Computed properties of ZrVN2 (Pmmn)

ZrVN2 was derived from ZrTiN2 (Pmmn; itself made from TiN by substitution) by replacing Ti by V.

The geometry is from PBE (VASP, 520 eV cutoff) under symmetry constraints. Values from the machine-learned potential PET-OMat-S follow a separate relaxation.

Computing times, on virtual CPUs of a shared server
Method | k-points | One run
PBE (VASP) | 12×9×6 | 4.4 min on 4 CPUs
PET-OMat-S | n/a | under 1 s on 1 CPU
One run is the wall time to compute the 8-atom cell from scratch, at fixed geometry with those k-points, plus any analysis of its bands, orbitals and charges, which differs between methods.

A machine-learned potential finds that this structure, once disturbed, distorts and gains at least 20 meV per atom. The density of states is a broadened average over interpolated bands, and can be 20% or more from the value at the Fermi level itself. The spins were started parallel, and another order may lie lower.

The crystal is orthorhombic (Pmmn). Its primitive cell in POSCAR format:
ZrVN2
1.0
3.0991 0 0
0 4.4453 0
0 0 6.1602
N V Zr
4 2 2
Direct
0 0.5 0.3985
0 0.5 0.8697
0.5 0 0.1303
0.5 0 0.6015
0 0 0.3714
0.5 0.5 0.6286
0 0 0.8581
0.5 0.5 0.1419

Property | Method and value
Formation energy (eV/atom) | PBE gives −1.300, PET-OMat-S gives −1.351
Spin moment per atom (μB) | PBE gives 0.28
Volume per atom (Å³) | PBE gives 10.61, PET-OMat-S gives 10.63
Density of states at E_F (states/eV per atom) | PBE gives 0.70

It has no band gap in PBE, and the states at the Fermi level are mainly V d. Local-orbital LDA in the program SIESTA disagrees on the spin moment per atom, giving 0.00 μB.

At 0 K, PET-OMat-S finds it unstable, with imaginary vibration at the zone centre (down to 71i cm⁻¹).